Monoclinic Rb5H3Cl2 from first principles

The starting structure is a calculated one from the Alexandria database (agm005596016).

HSE06: hybrid DFT (our DFT code), gave the structure
r2SCAN: meta-GGA DFT (our DFT code), relaxed for itself
PET-OMAD-S+D3(BJ): machine-learned potential, relaxed for itself
r2SCAN+D4: meta-GGA DFT (our DFT code), relaxed for itself

Computing times, on virtual CPUs of a shared Intel Xeon server
Method | k-points | One run
HSE06 (our DFT code) | 6×6×6 | 73 s on 8 CPUs
r2SCAN (our DFT code) | 6×6×6 | 1.9 min on 1 CPU
r2SCAN+D4 (our DFT code) | 6×6×6 | 78 s on 1 CPU
TASK (VASP) | 6×6×6 | not given
HSE12s (our DFT code) | 4×4×4 | 67 s on 2 CPUs
PET-OMAD-S+D3(BJ) | n/a | under 1 s on 1 CPU
One run is the wall time to compute the 10-atom cell from scratch, at fixed geometry with those k-points, plus any analysis of its bands, orbitals and charges, which differs between methods. Semilocal runs correct the energies, forces and stresses of HSE12s (our DFT code) for a coarse k-mesh, and a single run's time leaves them out.

{"space_group": "C2/m (No. 12)", "abc_angstrom": [15.52, 4.424, 11.19], "angles": [90, 125.28, 90], "sites": [["H", "2d", 0, 0.5, 0.5], ["H", "4i", 0.1135, 0, 0.8748], ["Cl", "4i", 0.6726, 0, 0.2668], ["Rb", "2a", 0, 0, 0], ["Rb", "4i", 0.0887, 0, 0.4098], ["Rb", "4i", 0.3043, 0, 0.1869]]}

Property | HSE06 | r2SCAN | PET-OMAD-S+D3(BJ) | r2SCAN+D4
Band gap (eV) | 4.10 | 3.52 | n/a | 3.55
Formation energy (eV/atom) | −0.921 | −1.029 | −0.980 | −1.059
Volume per atom (Å³) | 31.36 | 30.82 | 27.90 | 30.31
Bulk modulus (GPa) | n/a | n/a | 16 | n/a
Harmonic-mean electron mass (m_e) | n/a | 0.698 | n/a | 0.700
Shear modulus (GPa) | n/a | n/a | 9 | n/a

In HSE06 the gap is indirect. TASK in the program VASP disagrees on the band gap, giving 5.97 eV.

At 0 K, PBEsol in our DFT code finds no imaginary vibration at the zone centre.